Relaxed structures: RbTlAg2Te2

The Tl and Rb atoms of RbTlAg2Te2 were arranged in different patterns on the sites that they share. All patterns used one cell of 24 atoms with 8 of these sites, and the atoms and the lattice relaxed.

RbTlAg2Te2 (P-3m1), P-3m1 order with 25% unlike pairs, relaxed in HSE06 (VASP):
{"group": "P-3m1", "cell": {"a": 4.81, "c": 9.884}, "sites": [["Ag", "2d", "1/3", "2/3", 0.721], ["Rb", "1a", 0, 0, 0], ["Te", "2d", "1/3", "2/3", 0.262], ["Tl", "1b", 0, 0, 0.5]]}

RbTlAg2Te2 (P-3m1), P-3m1 order with 25% unlike pairs, relaxed in PBEsol (VASP):
{"group": "P-3m1", "cell": {"a": 4.73, "c": 9.513}, "sites": [["Ag", "2d", "1/3", "2/3", 0.2918], ["Rb", "1a", 0, 0, 0], ["Te", "2d", "1/3", "2/3", 0.7366], ["Tl", "1b", 0, 0, 0.5]]}

RbTlAg2Te2 (P-3m1), P-3m1 order with 25% unlike pairs, relaxed in r2SCAN (VASP):
{"group": "P-3m1", "cell": {"a": 4.801, "c": 9.719}, "sites": [["Ag", "2d", "1/3", "2/3", 0.7144], ["Rb", "1a", 0, 0, 0], ["Te", "2d", "1/3", "2/3", 0.2609], ["Tl", "1b", 0, 0, 0.5]]}

RbTlAg2Te2 (P-3m1), P-3m1 order with 62% unlike pairs, relaxed in HSE06 (VASP):
{"group": "P-3m1", "cell": {"a": 9.607, "c": 9.948}, "sites": [["Ag", "2d", "1/3", "2/3", 0.7719], ["Ag", "6i", 0.1669, 0.3337, 0.238], ["Rb", "1a", 0, 0, 0], ["Rb", "3f", 0, 0.5, 0.5], ["Te", "2d", "1/3", "2/3", 0.2359], ["Te", "6i", 0.1666, 0.3331, 0.7533], ["Tl", "1b", 0, 0, 0.5], ["Tl", "3e", 0, 0.5, 0]]}

RbTlAg2Te2 (P-3m1), P-3m1 order with 62% unlike pairs, relaxed in PBEsol (VASP):
{"group": "P-3m1", "cell": {"a": 9.443, "c": 9.593}, "sites": [["Ag", "2d", "1/3", "2/3", 0.2144], ["Ag", "6i", 0.1669, 0.3339, 0.7666], ["Rb", "1a", 0, 0, 0], ["Rb", "3f", 0, 0.5, 0.5], ["Te", "2d", "1/3", "2/3", 0.7659], ["Te", "6i", 0.1666, 0.3331, 0.2464], ["Tl", "1b", 0, 0, 0.5], ["Tl", "3e", 0, 0.5, 0]]}

RbTlAg2Te2 (P-3m1), P-3m1 order with 62% unlike pairs, relaxed in r2SCAN (VASP):
{"group": "P-3m1", "cell": {"a": 9.589, "c": 9.787}, "sites": [["Ag", "2d", "1/3", "2/3", 0.2216], ["Ag", "6i", 0.167, 0.3339, 0.7643], ["Rb", "1a", 0, 0, 0], ["Rb", "3f", 0, 0.5, 0.5], ["Te", "2d", "1/3", "2/3", 0.762], ["Te", "6i", 0.1665, 0.333, 0.2469], ["Tl", "1b", 0, 0, 0.5], ["Tl", "3e", 0, 0.5, 0]]}
